Relaxed structures: Sc3IrO

In Sc3IrO, one O atom in 6 was replaced by S or Se. All runs used one cell of 30 atoms, in which the atoms and the lattice relaxed.

Sc3IrO (Cmcm), relaxed in r2SCAN:
{"group": "Cmcm", "cell": {"a": 3.301, "b": 11.515, "c": 8.48}, "sites": [["Ir", "4c", 0, 0.2599, 0.75], ["O", "4a", 0, 0, 0], ["Sc", "4c", 0, 0.0535, 0.25], ["Sc", "8f", 0, 0.3665, 0.0599]]}

Sc3IrO (Cmcm), relaxed in PBEsol:
{"group": "Cmcm", "cell": {"a": 3.251, "b": 11.456, "c": 8.419}, "sites": [["Ir", "4c", 0, 0.2584, 0.75], ["O", "4a", 0, 0, 0], ["Sc", "4c", 0, 0.0522, 0.25], ["Sc", "8f", 0, 0.367, 0.0575]]}

Sc3IrO (Cmcm), relaxed in HSE06:
{"group": "Cmcm", "cell": {"a": 3.263, "b": 11.597, "c": 8.505}, "sites": [["Ir", "4c", 0, 0.2618, 0.75], ["O", "4a", 0, 0, 0], ["Sc", "4c", 0, 0.052, 0.25], ["Sc", "8f", 0, 0.3656, 0.0604]]}

Sc3IrO (Cmcm), relaxed in HISS:
{"group": "Cmcm", "cell": {"a": 3.249, "b": 11.592, "c": 8.521}, "sites": [["Ir", "4c", 0, 0.2625, 0.75], ["O", "4a", 0, 0, 0], ["Sc", "4c", 0, 0.0518, 0.25], ["Sc", "8f", 0, 0.3657, 0.0604]]}

S substituting for O in Sc3IrO (Cmcm), 1 in 6, relaxed in r2SCAN:
{"group": "C2/m", "cell": {"a": 11.453, "b": 10.115, "c": 8.69, "beta": 91.68}, "sites": [["Ir", "4i", 0.239, 0.5, 0.7458], ["Ir", "8j", 0.2433, 0.1654, 0.7338], ["O", "2c", 0, 0, 0.5], ["O", "4g", 0, 0.3379, 0], ["O", "4h", 0, 0.3353, 0.5], ["S", "2a", 0, 0, 0], ["Sc", "4i", 0.0626, 0, 0.7332], ["Sc", "4i", 0.132, 0.5, 0.4479], ["Sc", "4i", 0.1349, 0.5, 0.0688], ["Sc", "8j", 0.0588, 0.333, 0.7525], ["Sc", "8j", 0.1339, 0.1703, 0.4428], ["Sc", "8j", 0.1409, 0.1789, 0.0729]]}

S substituting for O in Sc3IrO (Cmcm), 1 in 6, relaxed in PBEsol:
{"group": "C2/m", "cell": {"a": 11.392, "b": 9.97, "c": 8.612, "beta": 91.48}, "sites": [["Ir", "4i", 0.2408, 0.5, 0.7456], ["Ir", "8j", 0.2442, 0.1654, 0.7351], ["O", "2c", 0, 0, 0.5], ["O", "4g", 0, 0.3374, 0], ["O", "4h", 0, 0.3352, 0.5], ["S", "2a", 0, 0, 0], ["Sc", "4i", 0.0613, 0, 0.7335], ["Sc", "4i", 0.1317, 0.5, 0.4497], ["Sc", "4i", 0.1346, 0.5, 0.0664], ["Sc", "8j", 0.0573, 0.3331, 0.7524], ["Sc", "8j", 0.1334, 0.1699, 0.444], ["Sc", "8j", 0.1405, 0.1789, 0.0696]]}

S substituting for O in Sc3IrO (Cmcm), 1 in 6, relaxed in HSE06:
{"group": "C2/m", "cell": {"a": 11.542, "b": 9.868, "c": 8.811, "beta": 91.71}, "sites": [["Ir", "4i", 0.2377, 0.5, 0.7427], ["Ir", "8j", 0.2424, 0.1651, 0.7329], ["O", "2c", 0, 0, 0.5], ["O", "4g", 0, 0.3394, 0], ["O", "4h", 0, 0.3339, 0.5], ["S", "2a", 0, 0, 0], ["Sc", "4i", 0.0603, 0, 0.7345], ["Sc", "4i", 0.1314, 0.5, 0.4494], ["Sc", "4i", 0.1355, 0.5, 0.0689], ["Sc", "8j", 0.0579, 0.3316, 0.7548], ["Sc", "8j", 0.1343, 0.1701, 0.4454], ["Sc", "8j", 0.1428, 0.1774, 0.0742]]}

S substituting for O in Sc3IrO (Cmcm), 1 in 6, relaxed in HISS:
{"group": "C2/m", "cell": {"a": 11.52, "b": 9.81, "c": 8.863, "beta": 91.51}, "sites": [["Ir", "4i", 0.2378, 0.5, 0.7425], ["Ir", "8j", 0.242, 0.1653, 0.7348], ["O", "2c", 0, 0, 0.5], ["O", "4g", 0, 0.3402, 0], ["O", "4h", 0, 0.3334, 0.5], ["S", "2a", 0, 0, 0], ["Sc", "4i", 0.0603, 0, 0.7344], ["Sc", "4i", 0.132, 0.5, 0.4489], ["Sc", "4i", 0.1353, 0.5, 0.0677], ["Sc", "8j", 0.0581, 0.3316, 0.7545], ["Sc", "8j", 0.1348, 0.1701, 0.4455], ["Sc", "8j", 0.1431, 0.1772, 0.0731]]}

Se substituting for O in Sc3IrO (Cmcm), 1 in 6, relaxed in r2SCAN:
{"group": "C2/m", "cell": {"a": 11.373, "b": 10.261, "c": 8.76, "beta": 92.2}, "sites": [["Ir", "4i", 0.2406, 0.5, 0.7476], ["Ir", "8j", 0.2435, 0.1641, 0.7293], ["O", "2c", 0, 0, 0.5], ["O", "4g", 0, 0.3387, 0], ["O", "4h", 0, 0.3379, 0.5], ["Sc", "4i", 0.0652, 0, 0.7271], ["Sc", "4i", 0.1327, 0.5, 0.4505], ["Sc", "4i", 0.1358, 0.5, 0.0706], ["Sc", "8j", 0.0617, 0.3343, 0.7524], ["Sc", "8j", 0.1337, 0.1726, 0.4421], ["Sc", "8j", 0.1431, 0.1853, 0.0769], ["Se", "2a", 0, 0, 0]]}

Se substituting for O in Sc3IrO (Cmcm), 1 in 6, relaxed in PBEsol:
{"group": "C2/m", "cell": {"a": 11.294, "b": 10.144, "c": 8.677, "beta": 92.02}, "sites": [["Ir", "4i", 0.2432, 0.5, 0.7473], ["Ir", "8j", 0.2444, 0.1638, 0.7303], ["O", "2c", 0, 0, 0.5], ["O", "4g", 0, 0.3387, 0], ["O", "4h", 0, 0.3373, 0.5], ["Sc", "4i", 0.064, 0, 0.7273], ["Sc", "4i", 0.1324, 0.5, 0.4523], ["Sc", "4i", 0.1357, 0.5, 0.0686], ["Sc", "8j", 0.0605, 0.3346, 0.7523], ["Sc", "8j", 0.1332, 0.1722, 0.4429], ["Sc", "8j", 0.1425, 0.1857, 0.0741], ["Se", "2a", 0, 0, 0]]}

Se substituting for O in Sc3IrO (Cmcm), 1 in 6, relaxed in HSE06:
{"group": "C2/m", "cell": {"a": 11.395, "b": 10.108, "c": 8.877, "beta": 92.33}, "sites": [["Ir", "4i", 0.2387, 0.5, 0.7468], ["Ir", "8j", 0.2429, 0.1632, 0.7283], ["O", "2c", 0, 0, 0.5], ["O", "4g", 0, 0.3401, 0], ["O", "4h", 0, 0.3376, 0.5], ["Sc", "4i", 0.0632, 0, 0.7275], ["Sc", "4i", 0.1328, 0.5, 0.4519], ["Sc", "4i", 0.1364, 0.5, 0.07], ["Sc", "8j", 0.0622, 0.3327, 0.7547], ["Sc", "8j", 0.1346, 0.1733, 0.4443], ["Sc", "8j", 0.1453, 0.1839, 0.0783], ["Se", "2a", 0, 0, 0]]}

Se substituting for O in Sc3IrO (Cmcm), 1 in 6, relaxed in HISS:
{"group": "C2/m", "cell": {"a": 11.468, "b": 9.857, "c": 9.002, "beta": 91.99}, "sites": [["Ir", "4i", 0.2385, 0.5, 0.7414], ["Ir", "8j", 0.2422, 0.1639, 0.7306], ["O", "2c", 0, 0, 0.5], ["O", "4g", 0, 0.3422, 0], ["O", "4h", 0, 0.3353, 0.5], ["Sc", "4i", 0.0623, 0, 0.7293], ["Sc", "4i", 0.1323, 0.5, 0.4523], ["Sc", "4i", 0.1358, 0.5, 0.0685], ["Sc", "8j", 0.0611, 0.3318, 0.7567], ["Sc", "8j", 0.1344, 0.1724, 0.447], ["Sc", "8j", 0.147, 0.1814, 0.0776], ["Se", "2a", 0, 0, 0]]}
